Relaxed structures from a DFT study of Cu on In's site in In2O3 (Ia-3)

They can include metastable forms and reference structures, such as a clean host or a free molecule. Learned potentials proposed many of the starting structures, and made any amorphous part.

A periodic cell (CuIn31O48, charge -1, atomic moments summing to 1 μB), relaxed in r2SCAN:
80
Lattice="0 0 -10.1568 0 10.1568 0 10.1568 0 0" pbc="T T T"
In 10.154 5.089 -10.155
In 0.036 0.021 -10.132
In 5.05 0.024 -10.125
In 5.069 5.097 -10.148
In 7.612 7.29 -10.141
In 2.562 8.016 -10.097
O 3.696 1.413 -9.288
O 6.491 3.747 -9.192
O 1.421 6.438 -9.187
O 8.755 8.823 -9.191
O 9.192 1.438 -8.821
O 0.963 3.663 -8.826
O 6.024 6.537 -8.806
O 6.448 0.974 -8.736
O 3.729 4.142 -8.738
O 8.808 6.059 -8.725
O 4.048 8.844 -8.734
O 1.371 9.238 -8.684
In 5.029 2.497 -7.979
In 0.032 7.643 -7.958
In 7.971 -0.001 -7.62
In 2.187 5.078 -7.62
In 7.255 5.077 -7.62
Cu 2.768 10.15 -7.619
In 0.033 2.511 -7.281
In 5.028 7.659 -7.261
O 1.374 0.915 -6.558
O 4.052 1.314 -6.504
O 8.809 4.097 -6.516
O 3.729 6.014 -6.501
O 6.448 9.181 -6.503
O 6.025 3.619 -6.433
O 0.964 6.491 -6.414
O 9.191 8.718 -6.419
O 1.423 3.717 -6.052
O 8.757 1.331 -6.049
O 6.492 6.409 -6.048
O 3.696 8.743 -5.953
In 2.563 2.138 -5.143
In 7.614 2.865 -5.099
In 5.069 5.059 -5.092
In 10.154 5.065 -5.085
In 2.55 7.264 -5.067
In 7.612 7.956 -5.08
In 0.037 10.133 -5.108
In 5.051 10.132 -5.115
O 6.492 1.328 -4.137
O 3.644 3.709 -4.137
O 8.733 6.415 -4.107
O 1.418 8.801 -4.085
O 0.977 1.421 -3.766
O 3.741 0.961 -3.659
O 9.18 3.648 -3.744
O 6.423 4.101 -3.666
O 1.338 6.038 -3.654
O 4.125 6.468 -3.714
O 6.059 8.726 -3.724
O 8.821 9.19 -3.66
In 5.072 2.529 -2.896
In 0.003 7.622 -2.871
In 2.2 -0.001 -2.542
In 7.271 -0.001 -2.541
In 2.888 5.078 -2.542
In 7.953 5.078 -2.541
In 0.003 2.533 -2.213
In 5.071 7.627 -2.186
O 8.822 0.965 -1.423
O 6.059 1.429 -1.359
O 4.124 3.689 -1.37
O 1.338 4.117 -1.43
O 6.423 6.055 -1.418
O 3.74 9.195 -1.423
O 9.18 6.508 -1.339
O 0.976 8.735 -1.318
O 1.418 1.354 -0.998
O 8.734 3.74 -0.976
O 3.644 6.447 -0.947
O 6.491 8.828 -0.945
In 7.612 2.2 -0.003
In 2.55 2.892 -0.016

A periodic cell (CuIn31O48, charge +1, atomic moments summing to 0.9 μB), relaxed in r2SCAN:
80
Lattice="0 0 -10.1568 0 10.1568 0 10.1568 0 0" pbc="T T T"
In 0.033 0.046 -10.15
In 5.069 0.048 -10.145
In 7.623 7.297 -10.145
In 2.561 8.003 -10.121
O 3.586 1.345 -9.181
O 6.488 3.752 -9.187
O 1.417 6.476 -9.173
O 8.817 8.827 -9.186
O 9.194 1.432 -8.823
O 0.958 3.689 -8.827
O 5.998 6.563 -8.821
O 6.431 0.983 -8.737
O 3.729 4.11 -8.739
O 8.793 6.065 -8.723
O 4.024 8.927 -8.674
O 1.469 9.29 -8.619
In 5.051 2.52 -7.987
In 0.016 7.617 -7.935
In 7.975 -0.001 -7.62
In 2.19 5.078 -7.62
In 7.251 5.078 -7.62
Cu 2.857 10.155 -7.62
In 0.015 2.539 -7.306
In 5.05 7.636 -7.253
O 1.472 0.863 -6.621
O 4.025 1.23 -6.567
O 8.792 4.091 -6.516
O 3.729 6.046 -6.5
O 6.431 9.174 -6.502
O 5.998 3.592 -6.418
O 0.958 6.465 -6.413
O 9.193 8.722 -6.417
O 8.817 1.327 -6.055
O 1.418 3.678 -6.068
O 6.488 6.403 -6.052
O 3.584 8.811 -6.061
In 2.562 2.152 -5.119
In 7.625 2.858 -5.093
In 5.073 5.067 -5.078
In 10.144 5.052 -5.078
In 2.517 7.249 -5.069
In 7.621 7.94 -5.072
In 0.033 10.109 -5.091
In 5.069 10.107 -5.094
O 6.495 1.319 -4.147
O 3.645 3.711 -4.139
O 8.733 6.409 -4.105
O 1.431 8.796 -4.073
O 0.985 1.407 -3.795
O 3.75 0.95 -3.693
O 9.179 3.638 -3.748
O 6.422 4.099 -3.668
O 1.329 6.03 -3.654
O 4.105 6.495 -3.727
O 6.046 8.716 -3.729
O 8.821 9.179 -3.652
In 5.08 2.539 -2.902
In 0.002 7.612 -2.859
In 2.211 -0.001 -2.542
In 7.277 -0.001 -2.541
In 2.877 5.078 -2.541
In 7.951 5.077 -2.541
In 0.001 2.542 -2.225
In 5.079 7.617 -2.18
O 8.821 0.977 -1.431
O 6.045 1.438 -1.353
O 4.105 3.662 -1.356
O 1.329 4.124 -1.429
O 6.422 6.057 -1.415
O 3.75 9.205 -1.391
O 9.178 6.518 -1.335
O 0.985 8.747 -1.29
O 1.432 1.359 -1.011
O 8.734 3.747 -0.978
O 3.645 6.445 -0.944
O 6.494 8.837 -0.932
In 7.622 2.216 -0.011
In 2.518 2.906 -0.014
In 5.072 5.089 -0.006
In 10.144 5.103 -0.005

A periodic cell (CuIn31O48, charge +2), relaxed in HSE06 with forces of up to 0.15 eV/Å left:
80
Lattice="0 0 -10.1568 0 10.1568 0 10.1568 0 0" pbc="T T T"
In 7.634 2.174 -10.147
In 2.542 2.891 -10.119
O 8.906 8.909 -9.363
O 3.69 1.361 -9.215
O 6.526 3.737 -9.193
O 1.415 6.477 -9.198
O 9.356 1.254 -8.916
O 1.252 9.355 -8.914
O 6.478 0.97 -8.753
O 0.953 3.691 -8.807
O 8.799 6.136 -8.77
O 6.044 6.529 -8.841
O 4.024 8.762 -8.807
O 3.731 4.117 -8.735
In 5.101 2.563 -7.961
In 0.022 7.634 -7.994
In 2.891 0.05 -7.625
In 2.207 5.101 -7.605
In 7.276 5.105 -7.628
In 7.987 10.139 -7.642
In 0.05 2.543 -7.277
In 5.056 7.62 -7.284
O 1.361 0.953 -6.478
O 8.833 4.116 -6.537
O 3.736 6.064 -6.5
O 9.19 8.746 -6.486
O 6.424 9.185 -6.533
O 4.117 1.434 -6.437
O 6.063 3.669 -6.432
O 0.975 6.525 -6.432
O 8.762 1.361 -6.143
O 1.434 3.731 -6.051
O 6.492 6.424 -6.072
O 3.631 8.833 -6.052
In 0.002 0.002 -5.088
In 5.08 0.002 -5.088
In 2.563 2.207 -5.067
In 7.62 2.884 -5.112
In 0.002 5.08 -5.088
In 5.08 5.08 -5.088
In 2.54 7.277 -5.064
In 7.597 7.953 -5.109
O 6.529 1.327 -4.124
O 3.668 3.736 -4.104
O 8.726 6.429 -4.125
O 1.398 8.8 -4.032
O 0.97 1.415 -3.691
O 9.185 3.635 -3.744
O 6.424 4.097 -3.676
O 4.097 6.492 -3.744
O 6.043 8.727 -3.739
O 8.799 9.207 -3.699
O 3.737 0.976 -3.643
O 1.327 6.045 -3.639
In 5.104 2.54 -2.892
In 10.111 7.618 -2.899
In 7.953 5.059 -2.571
In 7.269 10.111 -2.55
In 2.174 0.022 -2.534
In 2.884 5.056 -2.548
In 10.138 2.526 -2.182
In 5.059 7.597 -2.215
O 6.135 1.398 -1.369
O 1.36 4.025 -1.406
O 6.429 6.043 -1.442
O 9.207 6.47 -1.369
O 3.683 9.19 -1.423
O 8.908 0.806 -1.262
O 4.116 3.632 -1.335
O 0.805 8.906 -1.26
O 8.745 3.683 -0.978
O 3.635 6.424 -0.983
O 6.47 8.799 -0.961
O 1.255 1.252 -0.814
In 7.617 7.269 -0.058
Cu 0.002 0.002 -0.009
In 5.08 0.002 -0.01
In 0.002 5.08 -0.009
In 5.08 5.08 -0.01
In 2.526 7.986 -0.03

A periodic cell (CuIn31O48, charge +1, net moment 1 μB), relaxed in HSE06:
80
Lattice="0 0 -10.1568 0 10.1568 0 10.1568 0 0" pbc="T T T"
In 7.645 2.171 -10.109
In 2.523 2.874 -10.125
O 8.878 8.908 -9.33
O 3.673 1.355 -9.206
O 6.516 3.74 -9.178
O 1.416 6.472 -9.192
O 1.242 9.348 -8.906
O 9.26 1.357 -8.839
O 0.959 3.692 -8.805
O 8.803 6.117 -8.754
O 6.048 6.53 -8.832
O 4.02 8.75 -8.813
O 6.435 0.962 -8.732
O 3.729 4.113 -8.732
In 5.088 2.555 -7.955
In 0.017 7.647 -7.998
In 2.871 0.039 -7.633
In 7.99 0.002 -7.635
In 2.198 5.097 -7.609
In 7.273 5.102 -7.619
In 0.016 2.539 -7.276
In 5.057 7.626 -7.286
O 1.351 0.957 -6.483
O 8.819 4.116 -6.517
O 3.734 6.058 -6.5
O 9.186 8.742 -6.471
O 6.425 9.186 -6.523
O 4.107 1.429 -6.428
O 6.056 3.663 -6.421
O 0.97 6.523 -6.434
O 8.75 1.351 -6.073
O 6.489 6.426 -6.061
O 3.637 8.829 -6.061
O 1.425 3.73 -6.046
In 5.077 0 -5.081
In 10.155 0 -5.081
In 2.548 2.199 -5.063
In 7.617 2.879 -5.089
In 5.077 5.078 -5.081
In 10.155 5.078 -5.081
In 2.537 7.276 -5.073
In 7.606 7.957 -5.098
O 6.518 1.327 -4.101
O 3.665 3.73 -4.101
O 8.73 6.425 -4.115
O 1.405 8.805 -4.088
O 0.968 1.414 -3.69
O 9.184 3.634 -3.727
O 6.42 4.098 -3.662
O 4.099 6.493 -3.741
O 6.048 8.727 -3.733
O 8.804 9.199 -3.678
O 3.729 0.97 -3.639
O 1.334 6.04 -3.645
In 5.097 2.53 -2.876
In 10.138 7.617 -2.886
In 7.956 5.059 -2.553
In 2.881 5.054 -2.543
In 7.284 10.117 -2.528
In 2.165 10.154 -2.526
In 10.138 2.51 -2.164
In 5.067 7.601 -2.207
O 1.352 4.04 -1.408
O 6.425 6.043 -1.43
O 9.195 6.464 -1.357
O 3.719 9.194 -1.43
O 8.912 0.808 -1.255
O 6.135 1.406 -1.349
O 4.107 3.626 -1.33
O 0.895 8.799 -1.323
O 8.738 3.684 -0.969
O 3.638 6.416 -0.983
O 6.481 8.801 -0.956
O 1.276 1.249 -0.832
In 2.51 7.985 -0.052
In 5.077 0 -0.003
Cu 10.156 0 -0.002
In 5.077 5.078 -0.003
In 10.155 5.078 -0.003
In 7.631 7.282 -0.037

A periodic cell (CuIn31O48, net moment 2 μB), relaxed in HSE06:
80
Lattice="0 0 -10.1568 0 10.1568 0 10.1568 0 0" pbc="T T T"
In 7.656 2.157 -10.133
In 2.517 2.863 -10.144
O 8.821 8.864 -9.283
O 3.674 1.351 -9.196
O 6.517 3.728 -9.188
O 1.426 6.442 -9.198
O 9.274 1.34 -8.86
O 0.962 3.677 -8.808
O 6.054 6.515 -8.825
O 4.07 8.738 -8.82
O 1.29 9.284 -8.83
O 6.439 0.961 -8.731
O 3.732 4.107 -8.734
O 8.816 6.084 -8.741
In 5.089 2.541 -7.962
In 0.025 7.659 -8.004
In 7.998 10.131 -7.659
In 2.862 0.014 -7.642
In 2.196 5.091 -7.618
In 7.281 5.088 -7.626
In 0.013 2.52 -7.294
In 5.068 7.624 -7.285
O 1.349 0.963 -6.484
O 8.821 4.101 -6.516
O 3.735 6.054 -6.499
O 6.428 9.186 -6.52
O 4.105 1.425 -6.426
O 6.054 3.659 -6.423
O 0.969 6.518 -6.433
O 9.193 8.729 -6.444
O 8.738 1.339 -6.084
O 1.424 3.733 -6.052
O 6.496 6.421 -6.058
O 3.641 8.823 -6.059
In 5.077 -0.001 -5.081
In 10.156 -0.001 -5.081
In 2.54 2.196 -5.068
In 7.622 2.874 -5.089
In 5.077 5.078 -5.081
In 10.155 5.079 -5.082
In 2.532 7.283 -5.073
In 7.613 7.959 -5.093
O 6.513 1.333 -4.103
O 3.658 3.735 -4.104
O 8.73 6.423 -4.11
O 1.416 8.817 -4.078
O 0.96 1.427 -3.717
O 9.185 3.639 -3.729
O 6.42 4.101 -3.662
O 4.1 6.497 -3.739
O 6.049 8.732 -3.735
O 8.805 9.193 -3.678
O 3.726 0.971 -3.642
O 1.333 6.055 -3.646
In 5.087 2.532 -2.876
In 10.141 7.636 -2.868
In 2.156 0.024 -2.503
In 2.873 5.068 -2.536
In 7.959 5.065 -2.544
In 7.293 10.141 -2.52
In 10.129 2.498 -2.158
In 5.065 7.615 -2.2
O 1.339 4.072 -1.421
O 6.422 6.05 -1.427
O 9.192 6.48 -1.353
O 3.717 9.195 -1.431
O 8.864 0.873 -1.333
O 6.084 1.418 -1.342
O 4.1 3.641 -1.336
O 0.881 8.815 -1.302
O 8.728 3.715 -0.964
O 3.638 6.428 -0.974
O 6.48 8.805 -0.965
O 1.333 1.292 -0.878
In 5.077 0 -0.003
Cu 10.155 0 -0.003
In 5.078 5.078 -0.003
In 10.155 5.078 -0.003
In 7.637 7.293 -0.017
In 2.499 8 -0.029

A periodic cell (CuIn31O48, charge -1, net moment 1 μB), relaxed in HSE06:
80
Lattice="0 0 -10.1568 0 10.1568 0 10.1568 0 0" pbc="T T T"
O 8.829 8.867 -9.273
O 3.655 1.343 -9.191
O 6.5 3.729 -9.198
O 1.428 6.398 -9.209
O 9.206 1.405 -8.851
O 0.964 3.665 -8.816
O 6.063 6.504 -8.828
O 4.141 8.735 -8.825
O 6.422 0.966 -8.744
O 3.727 4.1 -8.746
O 8.816 6.078 -8.74
O 1.401 9.142 -8.69
In 5.08 2.536 -7.977
In 0.032 7.656 -8.002
In 8.008 10.148 -7.682
In 2.191 5.079 -7.627
In 7.278 5.081 -7.639
In 2.878 10.147 -7.624
In 10.148 2.516 -7.308
In 5.09 7.624 -7.286
O 1.342 0.973 -6.489
O 8.81 4.106 -6.516
O 3.737 6.05 -6.51
O 6.439 9.194 -6.521
O 4.103 1.422 -6.429
O 6.045 3.66 -6.432
O 0.971 6.501 -6.431
O 9.189 8.735 -6.447
O 8.729 1.341 -6.063
O 1.413 3.731 -6.058
O 6.501 6.421 -6.057
O 3.669 8.807 -6.047
In 5.073 0.002 -5.087
In 10.152 0.002 -5.087
In 2.525 2.19 -5.074
In 7.616 2.883 -5.089
In 5.074 5.08 -5.087
In 10.152 5.08 -5.087
In 2.531 7.277 -5.083
In 7.622 7.97 -5.099
O 6.478 1.352 -4.127
O 3.646 3.739 -4.115
O 8.734 6.429 -4.115
O 1.417 8.819 -4.11
O 3.707 0.967 -3.652
O 0.957 1.425 -3.726
O 9.176 3.659 -3.741
O 6.41 4.11 -3.663
O 1.337 6.053 -3.657
O 4.102 6.499 -3.741
O 6.044 8.738 -3.744
O 8.805 9.186 -3.684
In 5.058 2.536 -2.887
In 10.156 7.643 -2.865
In 2.139 0.011 -2.491
In 7.268 0.013 -2.549
In 2.869 5.079 -2.534
In 7.956 5.081 -2.546
In 10.114 2.504 -2.171
In 5.066 7.624 -2.196
O 8.746 1.017 -1.482
O 1.331 4.081 -1.432
O 6.42 6.06 -1.427
O 9.182 6.494 -1.357
O 3.723 9.193 -1.429
O 6.005 1.424 -1.348
O 4.084 3.655 -1.345
O 0.938 8.756 -1.32
O 8.719 3.761 -0.964
O 3.646 6.431 -0.974
O 6.491 8.816 -0.982
O 1.319 1.293 -0.902
In 5.073 0.002 -0.008
Cu 10.151 -0.001 -0.01
In 7.641 2.164 -0.013
In 2.497 2.844 -0.005
In 5.073 5.08 -0.009
In 10.152 5.08 -0.008
In 7.649 7.315 -0.011
In 2.504 7.995 -0.003

A periodic cell (CuIn31O48, charge -4), relaxed in HSE06:
80
Lattice="0 0 -10.1568 0 10.1568 0 10.1568 0 0" pbc="T T T"
In 7.632 7.292 -10.15
O 3.648 1.34 -9.185
O 6.497 3.728 -9.204
O 1.431 6.389 -9.206
O 8.663 8.757 -9.098
O 9.09 1.5 -8.762
O 0.984 3.646 -8.828
O 6.055 6.487 -8.818
O 4.154 8.733 -8.833
O 6.389 0.961 -8.739
O 3.742 4.104 -8.743
O 8.827 6.009 -8.739
O 1.407 9.089 -8.669
In 5.082 2.529 -7.977
In -0.001 7.652 -7.995
In 7.989 0.009 -7.659
In 2.192 5.081 -7.639
In 7.282 5.062 -7.636
In 2.868 10.143 -7.64
In 10.144 2.528 -7.301
In 5.099 7.629 -7.288
O 1.341 0.983 -6.522
O 8.813 4.107 -6.494
O 3.744 6.052 -6.517
O 6.435 9.196 -6.503
O 4.105 1.424 -6.427
O 6.053 3.65 -6.425
O 0.965 6.495 -6.44
O 9.201 8.732 -6.397
O 1.426 3.741 -6.064
O 6.512 6.418 -6.059
O 3.675 8.812 -6.061
O 8.734 1.335 -6.015
In 0.003 0.002 -5.088
In 5.082 0.002 -5.088
In 2.53 2.191 -5.088
In 7.631 2.88 -5.069
In 0.004 5.08 -5.087
In 5.082 5.08 -5.088
In 2.533 7.281 -5.105
In 7.633 7.97 -5.088
O 1.43 8.826 -4.158
O 6.489 1.349 -4.114
O 3.651 3.743 -4.116
O 8.738 6.42 -4.112
O 0.962 1.429 -3.781
O 3.729 0.964 -3.674
O 9.198 3.665 -3.734
O 6.42 4.109 -3.657
O 1.351 6.054 -3.68
O 4.111 6.51 -3.749
O 6.058 8.736 -3.748
O 8.822 9.178 -3.653
In 5.064 2.531 -2.887
In 0.018 7.631 -2.875
In 7.294 0.017 -2.537
In 2.881 5.099 -2.538
In 7.972 5.08 -2.535
In 2.175 10.156 -2.515
In 0.01 2.508 -2.18
In 5.081 7.633 -2.197
O 8.76 1.067 -1.504
O 4.11 3.674 -1.356
O 1.336 4.154 -1.434
O 6.422 6.056 -1.431
O 1.068 8.665 -1.41
O 3.772 9.199 -1.436
O 6.012 1.428 -1.342
O 9.179 6.514 -1.347
O 1.506 1.409 -1.083
O 8.734 3.771 -0.969
O 3.667 6.434 -0.971
O 6.516 8.821 -0.989
In 5.081 0.002 -0.01
In 7.654 2.173 -0.013
In 2.531 2.868 -0.025
In 0.003 5.081 -0.008
In 5.081 5.081 -0.008
In 2.51 7.989 -0.003
Cu 10.124 10.124 -0.04

A periodic cell (CuIn31O48, net moment 2 μB), relaxed in DD-RSH-CAM:
80
Lattice="0 0 -10.1568 0 10.1568 0 10.1568 0 0" pbc="T T T"
In 7.656 2.152 -10.14
In 2.519 2.865 -10.146
O 8.829 8.869 -9.288
O 3.68 1.354 -9.193
O 6.51 3.722 -9.186
O 1.414 6.452 -9.193
O 9.282 1.329 -8.867
O 0.966 3.682 -8.805
O 8.807 6.083 -8.753
O 6.054 6.506 -8.82
O 4.07 8.75 -8.811
O 1.286 9.287 -8.836
O 6.448 0.965 -8.744
O 3.726 4.105 -8.743
In 5.089 2.542 -7.965
In 0.015 7.657 -8.008
In 8.003 10.141 -7.659
In 2.863 0.014 -7.64
In 2.192 5.09 -7.617
In 7.277 5.086 -7.626
In 0.011 2.521 -7.293
In 5.069 7.623 -7.281
O 1.353 0.967 -6.477
O 8.816 4.101 -6.508
O 3.73 6.056 -6.495
O 9.19 8.742 -6.454
O 6.434 9.184 -6.513
O 4.104 1.416 -6.432
O 6.055 3.665 -6.428
O 0.972 6.511 -6.439
O 8.749 1.348 -6.083
O 1.415 3.727 -6.054
O 6.49 6.425 -6.059
O 3.649 8.817 -6.059
In 5.077 0 -5.081
In 10.155 0 -5.081
In 2.541 2.194 -5.068
In 7.622 2.878 -5.088
In 5.077 5.078 -5.081
In 10.155 5.078 -5.081
In 2.532 7.277 -5.073
In 7.613 7.963 -5.093
O 6.505 1.339 -4.103
O 3.664 3.731 -4.102
O 8.739 6.429 -4.108
O 1.405 8.809 -4.079
O 0.965 1.414 -3.707
O 9.182 3.645 -3.723
O 6.424 4.1 -3.667
O 1.338 6.055 -3.654
O 4.099 6.491 -3.734
O 6.05 8.74 -3.73
O 8.802 9.189 -3.684
O 3.72 0.972 -3.648
In 5.085 2.532 -2.881
In 10.143 7.635 -2.868
In 2.151 0.015 -2.503
In 2.878 5.07 -2.536
In 7.962 5.065 -2.545
In 7.291 10.143 -2.522
In 10.139 2.499 -2.154
In 5.065 7.614 -2.196
O 6.084 1.406 -1.35
O 1.347 4.073 -1.409
O 6.428 6.051 -1.419
O 9.189 6.474 -1.357
O 3.706 9.191 -1.418
O 8.869 0.869 -1.326
O 4.1 3.65 -1.342
O 0.873 8.827 -1.295
O 8.741 3.704 -0.968
O 3.645 6.434 -0.976
O 6.474 8.803 -0.969
O 1.325 1.287 -0.873
Cu -0.001 0 -0.002
In 5.077 0 -0.003
In -0.001 5.078 -0.003
In 5.077 5.078 -0.003
In 7.635 7.292 -0.016
In 2.498 8.004 -0.022

A periodic cell (CuIn31O48, charge -1, net moment 1 μB), relaxed in DD-RSH-CAM:
80
Lattice="0 0 -10.1568 0 10.1568 0 10.1568 0 0" pbc="T T T"
O 8.823 8.857 -9.263
O 3.661 1.348 -9.19
O 6.492 3.727 -9.194
O 1.419 6.403 -9.205
O 6.425 0.97 -8.751
O 9.198 1.407 -8.842
O 0.966 3.671 -8.812
O 3.723 4.099 -8.752
O 6.062 6.497 -8.822
O 4.138 8.743 -8.82
O 8.81 6.075 -8.747
O 1.405 9.135 -8.693
In 5.079 2.536 -7.979
In 0.026 7.654 -8.004
In 8.008 10.151 -7.681
In 2.188 5.079 -7.628
In 7.275 5.082 -7.637
In 2.879 10.147 -7.625
In 10.148 2.519 -7.306
In 5.088 7.624 -7.284
O 1.345 0.975 -6.484
O 8.804 4.105 -6.509
O 3.732 6.052 -6.504
O 9.187 8.743 -6.45
O 6.442 9.19 -6.514
O 4.101 1.415 -6.433
O 6.046 3.666 -6.436
O 0.973 6.495 -6.436
O 8.737 1.347 -6.062
O 1.407 3.727 -6.059
O 6.494 6.426 -6.058
O 3.674 8.804 -6.049
In 5.073 0.001 -5.086
In 10.152 0.002 -5.086
In 2.524 2.188 -5.075
In 7.615 2.885 -5.089
In 5.074 5.08 -5.087
In 10.151 5.08 -5.087
In 2.531 7.275 -5.083
In 7.622 7.972 -5.099
O 6.473 1.356 -4.124
O 3.653 3.734 -4.114
O 8.74 6.433 -4.113
O 1.409 8.813 -4.111
O 3.704 0.97 -3.659
O 0.96 1.417 -3.723
O 9.173 3.665 -3.737
O 6.414 4.108 -3.669
O 1.343 6.053 -3.664
O 4.101 6.493 -3.737
O 6.046 8.745 -3.74
O 8.801 9.184 -3.689
In 5.059 2.536 -2.889
In 0 7.64 -2.867
In 2.139 0.008 -2.493
In 7.267 0.013 -2.549
In 2.872 5.078 -2.535
In 7.958 5.08 -2.545
In 10.12 2.505 -2.169
In 5.067 7.623 -2.194
O 8.741 1.024 -1.479
O 6.008 1.417 -1.353
O 4.084 3.662 -1.351
O 1.336 4.084 -1.425
O 6.424 6.061 -1.421
O 9.18 6.488 -1.361
O 3.72 9.19 -1.422
O 0.946 8.754 -1.329
O 8.727 3.756 -0.967
O 3.653 6.434 -0.978
O 6.485 8.811 -0.984
O 1.324 1.302 -0.912
In 5.073 0.002 -0.008
Cu 10.152 -0.001 -0.009
In 7.64 2.165 -0.013
In 2.498 2.848 -0.006
In 5.073 5.08 -0.009
In 10.152 5.08 -0.008
In 7.648 7.311 -0.01
In 2.506 7.994 -0.003

A periodic cell (CuIn31O48, charge -4), relaxed in DD-RSH-CAM:
80
Lattice="0 0 -10.1568 0 10.1568 0 10.1568 0 0" pbc="T T T"
In 7.629 7.287 -10.148
O 3.651 1.343 -9.183
O 6.488 3.726 -9.201
O 1.421 6.389 -9.203
O 8.651 8.74 -9.078
O 0.986 3.649 -8.824
O 6.055 6.48 -8.813
O 4.157 8.741 -8.826
O 6.39 0.964 -8.749
O 9.067 1.514 -8.744
O 3.738 4.103 -8.749
O 8.82 6.006 -8.747
O 1.425 9.065 -8.654
In 5.082 2.528 -7.979
In 10.155 7.648 -7.989
In 7.984 0.01 -7.656
In 2.19 5.08 -7.639
In 7.279 5.062 -7.635
In 2.874 10.14 -7.636
In 10.141 2.532 -7.295
In 5.099 7.628 -7.286
O 1.345 0.985 -6.519
O 8.807 4.108 -6.486
O 3.738 6.052 -6.51
O 6.437 9.193 -6.495
O 4.104 1.418 -6.431
O 6.053 3.657 -6.43
O 0.969 6.486 -6.442
O 9.197 8.741 -6.399
O 1.419 3.737 -6.065
O 6.505 6.424 -6.059
O 3.682 8.806 -6.06
O 8.742 1.341 -6.012
In 0.003 0.001 -5.088
In 5.083 0.002 -5.088
In 2.529 2.189 -5.088
In 7.63 2.882 -5.07
In 0.004 5.08 -5.086
In 5.082 5.08 -5.088
In 2.534 7.278 -5.105
In 7.634 7.973 -5.087
O 1.421 8.819 -4.161
O 6.482 1.355 -4.114
O 3.659 3.737 -4.115
O 8.744 6.424 -4.111
O 0.965 1.419 -3.78
O 3.728 0.967 -3.683
O 9.195 3.674 -3.732
O 6.425 4.108 -3.664
O 1.357 6.054 -3.687
O 4.11 6.503 -3.744
O 6.059 8.742 -3.743
O 8.819 9.176 -3.657
In 5.064 2.532 -2.889
In 0.021 7.627 -2.88
In 7.289 0.019 -2.541
In 2.883 5.098 -2.539
In 7.975 5.081 -2.535
In 2.18 10.154 -2.519
In 0.012 2.511 -2.185
In 5.082 7.633 -2.195
O 8.743 1.088 -1.515
O 4.111 3.682 -1.362
O 1.343 4.158 -1.425
O 6.426 6.057 -1.425
O 9.177 6.511 -1.35
O 1.089 8.653 -1.427
O 3.77 9.195 -1.427
O 6.009 1.42 -1.349
O 1.52 1.428 -1.106
O 8.743 3.768 -0.973
O 3.675 6.436 -0.975
O 6.512 8.817 -0.991
In 5.081 0.002 -0.01
In 7.65 2.178 -0.014
In 2.535 2.874 -0.027
In 0.003 5.08 -0.008
In 5.081 5.081 -0.008
In 2.513 7.983 -0.002
Cu 10.129 10.13 -0.034

A periodic cell (CuIn31O48, charge +2, net moment 4 μB), relaxed in HSE06:
80
Lattice="0 0 -10.1568 0 10.1568 0 10.1568 0 0" pbc="T T T"
In 5.055 5.089 -10.153
In 7.578 2.251 -10.088
In 2.538 2.871 -10.145
In 5.069 10.153 -10.141
O 8.965 8.885 -9.304
O 3.669 1.342 -9.187
O 6.487 3.772 -9.163
O 1.407 6.457 -9.179
O 9.227 1.359 -8.989
O 0.957 3.679 -8.822
O 8.787 6.092 -8.758
O 6.033 6.544 -8.829
O 3.96 8.748 -8.806
O 1.154 9.303 -8.845
O 6.429 0.97 -8.728
O 3.72 4.106 -8.737
In 5.063 2.562 -7.94
In 10.148 7.56 -7.941
In 2.879 0.037 -7.597
In 7.993 0.008 -7.648
In 2.205 5.081 -7.606
In 7.254 5.109 -7.599
In 0.011 2.544 -7.317
In 5.046 7.625 -7.277
O 1.341 0.965 -6.519
O 8.816 4.119 -6.528
O 3.728 6.061 -6.496
O 9.172 8.739 -6.458
O 6.425 9.19 -6.532
O 4.1 1.432 -6.419
O 6.047 3.666 -6.422
O 0.975 6.504 -6.417
O 8.758 1.358 -6.134
O 1.417 3.726 -6.063
O 6.485 6.433 -6.055
O 3.644 8.83 -6.047
In 0.009 0.008 -5.095
In 5.078 0.007 -5.091
In 2.549 2.214 -5.075
In 7.621 2.885 -5.109
In 0.004 5.079 -5.083
In 5.075 5.082 -5.08
In 2.543 7.279 -5.06
In 7.604 7.963 -5.1
O 6.516 1.335 -4.122
O 3.665 3.738 -4.105
O 8.738 6.455 -4.112
O 1.404 8.817 -4.089
O 0.98 1.426 -3.736
O 9.192 3.656 -3.749
O 6.432 4.098 -3.674
O 4.109 6.498 -3.736
O 6.043 8.72 -3.733
O 3.75 0.98 -3.642
O 1.34 6.052 -3.648
O 8.818 9.246 -3.637
In 5.103 2.547 -2.888
In 10.153 7.626 -2.88
In 2.895 5.067 -2.554
In 7.959 5.065 -2.573
In 7.208 10.114 -2.566
In 2.198 0.015 -2.539
In 0.068 2.582 -2.222
In 5.07 7.594 -2.197
O 8.995 0.724 -1.436
O 1.367 4.097 -1.412
O 6.425 6.034 -1.43
O 9.198 6.454 -1.358
O 3.747 9.186 -1.421
O 6.171 1.41 -1.342
O 4.124 3.627 -1.334
O 0.928 8.821 -1.317
O 8.752 3.634 -1.003
O 3.641 6.417 -0.982
O 1.357 1.309 -0.923
O 6.522 8.807 -0.915
Cu 0.07 0.022 -0.075
In 2.499 7.954 -0.057
In 0.008 5.069 -0.009
In 7.622 7.229 -0.044
